Relaxed structures: PbHg2Te3

Hydrostatic pressure was applied to PbHg2Te3. The atoms and the lattice relaxed at each pressure.

PbHg2Te3 (P-3m1), unstable to distortion according to a learned potential, relaxed in PBEsol+D3(BJ) (VASP):
{"group": "P-3m1", "cell": {"a": 4.294, "c": 10.438}, "sites": [["Hg", "2d", "1/3", "2/3", 0.8426], ["Pb", "1b", 0, 0, 0.5], ["Te", "1a", 0, 0, 0], ["Te", "2d", "1/3", "2/3", 0.3185]]}

PbHg2Te3 (P-3m1), unstable to distortion according to a learned potential, relaxed in revTPSS (VASP):
{"group": "P-3m1", "cell": {"a": 4.388, "c": 10.674}, "sites": [["Hg", "2d", "1/3", "2/3", 0.8437], ["Pb", "1b", 0, 0, 0.5], ["Te", "1a", 0, 0, 0], ["Te", "2d", "1/3", "2/3", 0.318]]}

PbHg2Te3 (P-3m1), unstable to distortion according to a learned potential, relaxed in TM (VASP):
{"group": "P-3m1", "cell": {"a": 4.367, "c": 10.623}, "sites": [["Hg", "2d", "1/3", "2/3", 0.8436], ["Pb", "1b", 0, 0, 0.5], ["Te", "1a", 0, 0, 0], ["Te", "2d", "1/3", "2/3", 0.3182]]}

PbHg2Te3 (P-3m1), unstable to distortion according to a learned potential, relaxed in HSE06 (our DFT code):
{"group": "P-3m1", "cell": {"a": 4.394, "c": 10.743}, "sites": [["Hg", "2d", "1/3", "2/3", 0.8427], ["Pb", "1b", 0, 0, 0.5], ["Te", "1a", 0, 0, 0], ["Te", "2d", "1/3", "2/3", 0.3196]]}

PbHg2Te3 (P-3m1), at 1 GPa, relaxed in r2SCAN (our DFT code):
{"group": "P-3m1", "cell": {"a": 4.386, "c": 10.679}, "sites": [["Hg", "2d", "1/3", "2/3", 0.843], ["Pb", "1b", 0, 0, 0.5], ["Te", "1a", 0, 0, 0], ["Te", "2d", "1/3", "2/3", 0.3199]]}

PbHg2Te3 (P-3m1), at 1 GPa, relaxed in PBEsol (our DFT code):
{"group": "P-3m1", "cell": {"a": 4.327, "c": 10.521}, "sites": [["Hg", "2d", "1/3", "2/3", 0.8428], ["Pb", "1b", 0, 0, 0.5], ["Te", "1a", 0, 0, 0], ["Te", "2d", "1/3", "2/3", 0.3183]]}

PbHg2Te3 (P-3m1), at 1 GPa, relaxed in PBEsol+D3(BJ) (VASP):
{"group": "P-3m1", "cell": {"a": 4.271, "c": 10.381}, "sites": [["Hg", "2d", "1/3", "2/3", 0.8425], ["Pb", "1b", 0, 0, 0.5], ["Te", "1a", 0, 0, 0], ["Te", "2d", "1/3", "2/3", 0.3185]]}

PbHg2Te3 (P-3m1), at 1 GPa, relaxed in TM (VASP):
{"group": "P-3m1", "cell": {"a": 4.342, "c": 10.544}, "sites": [["Hg", "2d", "1/3", "2/3", 0.8434], ["Pb", "1b", 0, 0, 0.5], ["Te", "1a", 0, 0, 0], ["Te", "2d", "1/3", "2/3", 0.3184]]}

PbHg2Te3 (P-3m1), at 1 GPa, relaxed in HSE06 (our DFT code):
{"group": "P-3m1", "cell": {"a": 4.366, "c": 10.671}, "sites": [["Hg", "2d", "1/3", "2/3", 0.8426], ["Pb", "1b", 0, 0, 0.5], ["Te", "1a", 0, 0, 0], ["Te", "2d", "1/3", "2/3", 0.3195]]}

PbHg2Te3 (P-3m1), at 2 GPa, relaxed in r2SCAN (our DFT code):
{"group": "P-3m1", "cell": {"a": 4.36, "c": 10.612}, "sites": [["Hg", "2d", "1/3", "2/3", 0.8429], ["Pb", "1b", 0, 0, 0.5], ["Te", "1a", 0, 0, 0], ["Te", "2d", "1/3", "2/3", 0.3198]]}

PbHg2Te3 (P-3m1), at 2 GPa, relaxed in PBEsol (our DFT code):
{"group": "P-3m1", "cell": {"a": 4.304, "c": 10.461}, "sites": [["Hg", "2d", "1/3", "2/3", 0.8427], ["Pb", "1b", 0, 0, 0.5], ["Te", "1a", 0, 0, 0], ["Te", "2d", "1/3", "2/3", 0.3183]]}

PbHg2Te3 (P-3m1), at 2 GPa, relaxed in PBEsol+D3(BJ) (VASP):
{"group": "P-3m1", "cell": {"a": 4.251, "c": 10.329}, "sites": [["Hg", "2d", "1/3", "2/3", 0.8424], ["Pb", "1b", 0, 0, 0.5], ["Te", "1a", 0, 0, 0], ["Te", "2d", "1/3", "2/3", 0.3186]]}

PbHg2Te3 (P-3m1), at 2 GPa, relaxed in TM (VASP):
{"group": "P-3m1", "cell": {"a": 4.318, "c": 10.479}, "sites": [["Hg", "2d", "1/3", "2/3", 0.8433], ["Pb", "1b", 0, 0, 0.5], ["Te", "1a", 0, 0, 0], ["Te", "2d", "1/3", "2/3", 0.3184]]}

PbHg2Te3 (P-3m1), at 2 GPa, relaxed in HSE06 (our DFT code):
{"group": "P-3m1", "cell": {"a": 4.341, "c": 10.608}, "sites": [["Hg", "2d", "1/3", "2/3", 0.8425], ["Pb", "1b", 0, 0, 0.5], ["Te", "1a", 0, 0, 0], ["Te", "2d", "1/3", "2/3", 0.3194]]}

PbHg2Te3 (P-3m1), at 3 GPa, relaxed in r2SCAN (our DFT code):
{"group": "P-3m1", "cell": {"a": 4.336, "c": 10.554}, "sites": [["Hg", "2d", "1/3", "2/3", 0.8428], ["Pb", "1b", 0, 0, 0.5], ["Te", "1a", 0, 0, 0], ["Te", "2d", "1/3", "2/3", 0.3197]]}

PbHg2Te3 (P-3m1), at 3 GPa, relaxed in PBEsol (our DFT code):
{"group": "P-3m1", "cell": {"a": 4.283, "c": 10.407}, "sites": [["Hg", "2d", "1/3", "2/3", 0.8426], ["Pb", "1b", 0, 0, 0.5], ["Te", "1a", 0, 0, 0], ["Te", "2d", "1/3", "2/3", 0.3183]]}

PbHg2Te3 (P-3m1), at 3 GPa, relaxed in PBEsol+D3(BJ) (VASP):
{"group": "P-3m1", "cell": {"a": 4.232, "c": 10.28}, "sites": [["Hg", "2d", "1/3", "2/3", 0.8423], ["Pb", "1b", 0, 0, 0.5], ["Te", "1a", 0, 0, 0], ["Te", "2d", "1/3", "2/3", 0.3186]]}

PbHg2Te3 (P-3m1), at 3 GPa, relaxed in revTPSS (VASP):
{"group": "P-3m1", "cell": {"a": 4.314, "c": 10.466}, "sites": [["Hg", "2d", "1/3", "2/3", 0.8433], ["Pb", "1b", 0, 0, 0.5], ["Te", "1a", 0, 0, 0], ["Te", "2d", "1/3", "2/3", 0.3181]]}

PbHg2Te3 (P-3m1), at 3 GPa, relaxed in TM (VASP):
{"group": "P-3m1", "cell": {"a": 4.297, "c": 10.418}, "sites": [["Hg", "2d", "1/3", "2/3", 0.8432], ["Pb", "1b", 0, 0, 0.5], ["Te", "1a", 0, 0, 0], ["Te", "2d", "1/3", "2/3", 0.3184]]}

PbHg2Te3 (P-3m1), at 3 GPa, relaxed in HSE06 (our DFT code):
{"group": "P-3m1", "cell": {"a": 4.318, "c": 10.548}, "sites": [["Hg", "2d", "1/3", "2/3", 0.8424], ["Pb", "1b", 0, 0, 0.5], ["Te", "1a", 0, 0, 0], ["Te", "2d", "1/3", "2/3", 0.3194]]}
